Relaxed structures: HfZr5In6

Films of HfZr5In6 with (001) faces were cut to different thicknesses. Each has the bulk's composition, and bare surfaces. Indices refer to the conventional cell of the ordered crystal (Immm). On the tetragonal axes of the simpler crystal in which Zr and Hf aren't told apart, (001) is of the type {110}. The in-plane lattice was held at the bulk's, and all atoms relaxed.

HfZr5In6 (Immm), relaxed in PBEsol:
{"group": "Immm", "cell": {"a": 4.396, "b": 8.763, "c": 13.19}, "sites": [["Hf", "2a", 0, 0, 0], ["In", "4h", 0, 0.2499, 0.5], ["In", "8l", 0, 0.2501, 0.1665], ["Zr", "2d", 0, 0.5, 0], ["Zr", "4i", 0, 0, 0.3331], ["Zr", "4j", 0, 0.5, 0.3348]]}

The (001) surface of HfZr5In6 (Immm), 6.6 Å film, relaxed in r2SCAN:
12
Lattice="4.4354 0 0 0 8.8771 0 0 0 17.4062" pbc="T T F"
In 2.218 2.231 6.401
In 2.218 6.646 6.401
Zr 0 4.439 6.549
Zr 0 0 6.55
Zr 2.218 0 8.703
In 0 2.225 8.703
Hf 2.218 4.439 8.703
In 0 6.652 8.703
Zr 0 0 10.856
Zr 0 4.439 10.857
In 2.218 2.231 11.006
In 2.218 6.646 11.006

The (001) surface of HfZr5In6 (Immm), 6.6 Å film, relaxed in PBEsol:
12
Lattice="4.3963 0 0 0 8.7631 0 0 0 17.4062" pbc="T T F"
In 2.198 2.2 6.42
In 2.198 6.563 6.42
Zr 0 0 6.584
Zr 0 4.382 6.585
Zr 2.198 0 8.703
In 0 2.193 8.703
Hf 2.198 4.382 8.703
In 0 6.57 8.703
Zr 0 0 10.822
Zr 0 4.382 10.822
In 2.198 2.2 10.986
In 2.198 6.563 10.986

The (001) surface of HfZr5In6 (Immm), 13.2 Å film, relaxed in r2SCAN:
24
Lattice="4.4354 0 0 0 8.8771 0 0 0 24.0074" pbc="T T F"
In 2.218 2.227 6.376
In 2.218 6.65 6.376
Zr 0 0 6.512
Zr 0 4.439 6.53
In 0 2.221 8.635
In 0 6.656 8.635
Zr 2.218 0 8.704
Hf 2.218 4.439 8.702
Zr 0 0 10.907
In 2.218 2.221 10.887
Zr 0 4.439 10.889
In 2.218 6.656 10.887
Zr 2.218 0 13.118
In 0 2.218 13.121
Zr 2.218 4.439 13.1
In 0 6.659 13.121
Hf 0 0 15.305
Zr 0 4.439 15.303
In 2.218 2.218 15.373
In 2.218 6.659 15.373
Zr 2.218 0 17.477
Zr 2.218 4.439 17.495
In 0 2.212 17.631
In 0 6.665 17.631

The (001) surface of HfZr5In6 (Immm), 13.2 Å film, relaxed in PBEsol:
24
Lattice="4.3963 0 0 0 8.7631 0 0 0 24.0074" pbc="T T F"
In 2.198 2.197 6.431
In 2.198 6.566 6.431
Zr 0 0 6.578
Zr 0 4.382 6.59
Zr 2.198 0 8.74
In 0 2.192 8.674
Hf 2.198 4.382 8.735
In 0 6.572 8.674
Zr 0 0 10.917
In 2.198 2.191 10.899
Zr 0 4.382 10.903
In 2.198 6.572 10.899
Zr 2.198 0 13.104
In 0 2.19 13.108
Zr 2.198 4.382 13.09
In 0 6.573 13.108
Hf 0 0 15.272
In 2.198 2.19 15.334
Zr 0 4.382 15.268
In 2.198 6.573 15.334
Zr 2.198 0 17.418
Zr 2.198 4.382 17.429
In 0 2.185 17.577
In 0 6.579 17.577

The (001) surface of HfZr5In6 (Immm), 19.8 Å film, relaxed in r2SCAN:
36
Lattice="4.4354 0 0 0 8.8771 0 0 0 30.6086" pbc="T T F"
In 2.218 2.227 6.351
In 2.218 6.65 6.351
Zr 0 0 6.482
Zr 0 4.439 6.501
In 0 2.22 8.604
In 0 6.657 8.604
Zr 2.218 0 8.671
Hf 2.218 4.439 8.671
Zr 0 0 10.877
In 2.218 2.22 10.863
Zr 0 4.439 10.86
In 2.218 6.657 10.863
Zr 2.218 0 13.103
In 0 2.217 13.093
Zr 2.218 4.439 13.08
In 0 6.66 13.093
Hf 0 0 15.304
In 2.218 2.218 15.304
Zr 0 4.439 15.304
In 2.218 6.659 15.304
Zr 2.218 0 17.506
In 0 2.217 17.516
Zr 2.218 4.439 17.528
In 0 6.66 17.516
Zr 0 0 19.732
In 2.218 2.22 19.746
Zr 0 4.439 19.749
In 2.218 6.657 19.746
Zr 2.218 0 21.938
Hf 2.218 4.439 21.938
In 0 2.22 22.005
In 0 6.657 22.005
Zr 0 0 24.127
Zr 0 4.439 24.108
In 2.218 2.227 24.257
In 2.218 6.65 24.257

The (001) surface of HfZr5In6 (Immm), 19.8 Å film, relaxed in PBEsol:
36
Lattice="4.3963 0 0 0 8.7631 0 0 0 30.6086" pbc="T T F"
In 2.198 2.197 6.436
In 2.198 6.566 6.436
Zr 0 0 6.579
Zr 0 4.382 6.594
Zr 2.198 0 8.739
In 0 2.191 8.677
Hf 2.198 4.382 8.737
In 0 6.573 8.677
Zr 0 0 10.918
In 2.198 2.191 10.909
Zr 0 4.382 10.903
In 2.198 6.572 10.909
Zr 2.198 0 13.12
In 0 2.19 13.115
Zr 2.198 4.382 13.1
In 0 6.573 13.115
Hf 0 0 15.304
In 2.198 2.19 15.304
Zr 0 4.382 15.304
In 2.198 6.573 15.304
Zr 2.198 0 17.489
In 0 2.19 17.494
Zr 2.198 4.382 17.509
In 0 6.573 17.494
Zr 0 0 19.691
In 2.198 2.191 19.7
Zr 0 4.382 19.706
In 2.198 6.572 19.7
Zr 2.198 0 21.87
In 0 2.191 21.931
Hf 2.198 4.382 21.872
In 0 6.573 21.931
Zr 0 0 24.029
Zr 0 4.382 24.014
In 2.198 2.197 24.172
In 2.198 6.566 24.172
